Relaxed structures: MgV2O6

Films of MgV2O6 with (010) faces were cut to different thicknesses. Each has the bulk's composition, and bare surfaces. The in-plane lattice was held at the bulk's, and all atoms relaxed.

The (010) surface of MgV2O6 (C2/m), 3.5 Å film, relaxed in r2SCAN (VASP):
18
Lattice="7.0155 0.0107 0 -1.3764 9.646 0 0 0 14.7304" pbc="T T F"
O 4.642 1.47 6.016
O 0.997 8.187 6.016
O 0.067 3.02 6.389
O 5.572 6.637 6.389
Mg 3.508 0.005 6.627
V 5.42 2.591 6.96
V 0.219 7.065 6.96
O 1.963 1.029 7.338
O 3.676 8.627 7.338
O 4.364 3.804 7.392
O 1.275 5.852 7.392
V 0.907 2.242 7.77
V 4.732 7.414 7.77
Mg 2.82 4.828 8.104
O 6.26 1.814 8.341
O -0.621 7.843 8.341
O 1.685 3.364 8.714
O 3.954 6.293 8.714

The (010) surface of MgV2O6 (C2/m), 5.2 Å film, relaxed in r2SCAN (VASP):
27
Lattice="7.0155 0.0107 0 -1.3764 9.646 0 0 0 16.4609" pbc="T T F"
O 4.19 3.797 5.703
O 1.45 5.86 5.703
V 5.036 2.713 6.663
Mg 2.82 4.828 6.716
V 0.603 6.943 6.663
O 4.282 1.264 6.764
O -0.161 2.565 6.77
O 5.8 7.092 6.77
O 1.357 8.392 6.764
Mg 3.508 0.005 8.23
O 1.691 1.046 8.23
V 0.846 2.441 8.23
O 4.723 3.465 8.23
O 1.98 3.738 8.23
O 3.66 5.919 8.23
O 0.916 6.192 8.23
V 4.793 7.216 8.23
O 3.948 8.611 8.23
O 4.282 1.264 9.697
O -0.161 2.565 9.691
Mg 2.82 4.828 9.745
O 5.8 7.092 9.691
O 1.357 8.392 9.697
V 5.036 2.713 9.798
V 0.603 6.943 9.798
O 4.19 3.797 10.758
O 1.45 5.86 10.758

The (010) surface of MgV2O6 (C2/m), 6.9 Å film, relaxed in r2SCAN (VASP):
36
Lattice="7.0155 0.0107 0 -1.3764 9.646 0 0 0 18.1913" pbc="T T F"
O 4.357 3.881 6.174
O 1.283 5.776 6.174
O 0.13 2.628 6.385
O 5.509 7.029 6.385
O 4.647 1.243 6.8
V 5.387 2.705 6.784
V 0.252 6.952 6.784
O 0.992 8.414 6.8
Mg 2.82 4.828 6.898
O 2.025 1.323 7.775
O 3.615 8.333 7.775
Mg 3.508 0.005 7.978
V 0.921 2.5 8.019
V 4.719 7.157 8.019
O 1.828 3.888 8.359
O 3.811 5.769 8.359
O 5.872 3.021 8.466
O -0.233 6.636 8.466
O 0.455 1.813 9.725
O 5.184 7.844 9.725
O 4.499 0.946 9.832
O 1.14 8.711 9.832
V 5.407 2.334 10.172
Mg 2.82 4.828 10.213
V 0.232 7.323 10.172
O 4.303 3.51 10.416
O 1.336 6.146 10.416
Mg 3.508 0.005 11.293
V 0.941 2.129 11.407
O 1.68 3.591 11.391
O 3.959 6.066 11.391
V 4.698 7.528 11.407
O 6.197 2.206 11.807
O -0.558 7.451 11.807
O 1.971 0.953 12.018
O 3.668 8.704 12.018
